Relaxed structures: HfTi2N3

The amount of O in HfTi2N3 was varied, by putting it in place of one N atom (site 1 of 4) in cells of 48 and 12 atoms. In each cell the atoms and the lattice relaxed.

HfTi2N3 (P-3m1), relaxed in PBE (VASP):
{"group": "P-3m1", "cell": {"a": 3.084, "c": 15.029}, "sites": [["Hf", "2d", "1/3", "2/3", 0.9098], ["N", "1a", 0, 0, 0], ["N", "1b", 0, 0, 0.5], ["N", "2d", "1/3", "2/3", 0.1781], ["N", "2d", "1/3", "2/3", 0.6602], ["Ti", "2c", 0, 0, 0.2603], ["Ti", "2d", "1/3", "2/3", 0.4192]]}

HfTi2N3 (P-3m1), relaxed in RPBE (Quantum ESPRESSO):
{"group": "P-3m1", "cell": {"a": 3.102, "c": 15.114}, "sites": [["Hf", "2d", "1/3", "2/3", 0.9097], ["N", "1a", 0, 0, 0], ["N", "1b", 0, 0, 0.5], ["N", "2d", "1/3", "2/3", 0.1781], ["N", "2d", "1/3", "2/3", 0.6602], ["Ti", "2c", 0, 0, 0.2606], ["Ti", "2d", "1/3", "2/3", 0.4192]]}

O substituting for N (site 1 of 4) in HfTi2N3 (P-3m1), 4.17% O, relaxed in PBE (VASP):
{"group": "P3m1", "cell": {"a": 6.167, "c": 15.053}, "sites": [["Hf", "1a", 0, 0, 0.9093], ["Hf", "1c", "2/3", "1/3", 0.0898], ["Hf", "3d", 0.0004, 0.5002, 0.9101], ["Hf", "3d", 0.1702, 0.3404, 0.0879], ["N", "1a", 0, 0, 0.6602], ["N", "1b", "1/3", "2/3", 0.4997], ["N", "1b", "1/3", "2/3", 0.9988], ["N", "1c", "2/3", "1/3", 0.3428], ["N", "1c", "2/3", "1/3", 0.822], ["N", "3d", 0.1655, 0.331, 0.3387], ["N", "3d", 0.1666, 0.3331, 0.8218], ["N", "3d", 0.3321, 0.166, 0], ["N", "3d", 0.3323, 0.1661, 0.5004], ["N", "3d", 0.5, 0, 0.6602], ["N", "3d", 0.5003, 0.0006, 0.178], ["O", "1a", 0, 0, 0.1767], ["Ti", "1a", 0, 0, 0.4188], ["Ti", "1b", "1/3", "2/3", 0.2603], ["Ti", "1b", "1/3", "2/3", 0.7396], ["Ti", "1c", "2/3", "1/3", 0.5811], ["Ti", "3d", 0.1669, 0.3338, 0.5815], ["Ti", "3d", 0.334, 0.167, 0.739], ["Ti", "3d", 0.352, 0.176, 0.2632], ["Ti", "3d", 0.5003, 0.0007, 0.4194]]}

O substituting for N (site 1 of 4) in HfTi2N3 (P-3m1), 16.7% O, relaxed in PBE (VASP):
12
Lattice="3.0755 0 0 -1.5378 2.6635 0 0 0 15.2029" pbc="T T T"
Hf 1.538 0.888 1.251
O 0 1.776 2.718
Ti 0 0 4.116
N 1.538 0.888 5.188
Ti 0 1.776 6.382
N 0 0 7.624
Ti 1.538 0.888 8.862
N 0 1.776 10.03
Ti 0 0 11.213
N 1.538 0.888 12.478
Hf 0 1.776 13.817
N 0 0 15.14

O substituting for N (site 1 of 4) in HfTi2N3 (P-3m1), 16.7% O, relaxed in RPBE (Quantum ESPRESSO):
12
Lattice="3.093 0 0 -1.5465 2.6786 0 0 0 15.3219" pbc="T T T"
Hf 1.547 0.893 1.251
O 0 1.786 2.74
Ti 0 0 4.17
N 1.547 0.893 5.237
Ti 0 1.786 6.438
N 0 0 7.689
Ti 1.547 0.893 8.934
N 0 1.786 10.107
Ti 0 0 11.293
N 1.547 0.893 12.57
Hf 0 1.786 13.917
N 0 0 15.246
